Relaxed structures: Cu2ZrWO6

Films of Cu2ZrWO6 with (11-20) faces were cut to different thicknesses. Each has the bulk's composition, and bare surfaces. The in-plane lattice was held at the bulk's, and all atoms relaxed.

Cu2ZrWO6 (R-3), relaxed in PBEsol (Quantum ESPRESSO):
{"group": "R-3", "cell": {"a": 5.19, "c": 14.328}, "sites": [["Cu", "6c", 0, 0, 0.2538], ["O", "18f", 0.0155, 0.383, 0.2465], ["W", "3b", 0, 0, 0.5], ["Zr", "3a", 0, 0, 0]]}

The (11-20) surface of Cu2ZrWO6 (R-3), 5.2 Å film, relaxed in PBEsol (Quantum ESPRESSO):
20
Lattice="7.6622 -0.0002 0 -0.631 5.6013 0 0 0 17.6701" pbc="T T F"
O 0.16 3.87 6.148
Cu 1.483 5.111 6.449
O 3.37 0.801 6.749
Cu 5.143 0.517 7.171
O 5.303 3.057 7.279
W 7.079 3.066 7.572
O 6.829 1.059 7.723
O 1.155 2.261 8.205
Zr 3.208 2.101 8.276
O 3.381 4.122 8.711
O -0.454 4.227 8.959
Zr 0.35 0.647 9.395
O 2.403 0.487 9.465
O 4.391 1.689 9.947
W 3.51 5.283 10.098
O 5.286 5.291 10.391
Cu 6.077 2.23 10.499
O 0.188 1.947 10.921
Cu 1.443 3.238 11.221
O 2.767 4.479 11.523

The (11-20) surface of Cu2ZrWO6 (R-3), 7.8 Å film, relaxed in PBEsol (Quantum ESPRESSO):
30
Lattice="7.6622 -0.0002 0 -0.631 5.6013 0 0 0 20.268" pbc="T T F"
O 0.337 3.665 6.184
Cu 1.357 5.174 6.348
O 2.994 1.047 6.517
O 5.559 2.758 7.029
Zr 3.495 2.547 7.533
W 7.344 2.789 7.617
Cu 5.073 5.529 7.923
O 7.266 0.919 8.134
O 1.504 2.701 8.273
O 3.586 4.574 8.481
O 6.853 3.779 9.114
O 4.127 1.69 9.242
O 2.009 0.017 9.666
Cu 5.35 2.935 10.106
Zr -0.61 5.575 10.134
W 3.221 5.575 10.134
Cu 1.723 2.613 10.162
O 5.064 5.531 10.602
O 2.946 3.858 11.026
O 0.22 1.769 11.154
O 3.488 0.975 11.787
O 5.569 2.847 11.995
O -0.193 4.63 12.134
Cu 2 0.019 12.345
W -0.27 2.76 12.652
Zr 3.579 3.001 12.735
O 1.514 2.79 13.239
O 4.079 4.501 13.751
Cu 5.716 0.374 13.92
O 6.736 1.884 14.084

The (11-20) surface of Cu2ZrWO6 (R-3), 10.4 Å film, relaxed in PBEsol (Quantum ESPRESSO):
40
Lattice="7.6622 -0.0002 0 -0.631 5.6013 0 0 0 22.866" pbc="T T F"
O 0.197 3.73 6.15
Cu 1.288 5.168 6.336
O 3.026 0.943 6.564
O 5.476 2.738 7.027
W 7.242 2.876 7.604
Zr 3.468 2.394 7.66
Cu 5.076 5.523 7.894
O 7.233 0.974 8.043
O 1.452 2.728 8.212
O 3.648 4.496 8.484
O 6.764 3.887 9.074
O 4.172 1.552 9.339
O 1.385 5.588 9.679
Zr 7.628 0.212 10.046
Cu 1.679 2.788 10.111
W 3.166 5.343 10.115
Cu 5.51 2.73 10.159
O 5.057 5.493 10.739
O 0.162 1.936 11.064
O 3.01 3.745 11.13
O -0.083 4.604 11.736
O 3.396 0.812 11.802
O 5.531 2.856 12.127
Cu 5.71 0.017 12.707
Zr 3.592 2.536 12.82
W -0.239 3.006 12.751
Cu 1.248 5.561 12.755
O 1.542 2.761 13.187
O 7.048 1.195 13.527
O 3.825 4.462 13.792
O 6.941 3.853 14.382
O 2.106 0.02 14.654
O 3.987 1.773 14.823
Cu 5.513 2.826 14.972
Zr 0.09 0.353 15.206
W 3.347 5.473 15.262
O 5.744 0.009 15.839
O 0.532 1.804 16.302
Cu 1.638 3.181 16.53
O 2.73 4.619 16.716
